Relaxed structures: MnPtNi4

In MnPtNi4, a fraction x of the Mn atoms was replaced by Fe. Every composition used one cell of 12 atoms with 2 of these sites, and the atoms and the lattice relaxed.

MnFePt2Ni8 (C2/m), spin-polarized, relaxed in HISS:
{"group": "C2/m", "cell": {"a": 7.516, "b": 7.456, "c": 5.834, "beta": 108.1}, "sites": [["Fe", "2a", 0, 0, 0], ["Mn", "2b", 0, 0.5, 0], ["Ni", "4i", 0.1634, 0, 0.6604], ["Ni", "4i", 0.1672, 0.5, 0.6526], ["Ni", "8j", 0.0842, 0.248, 0.3443], ["Pt", "4e", 0.25, 0.25, 0]]}
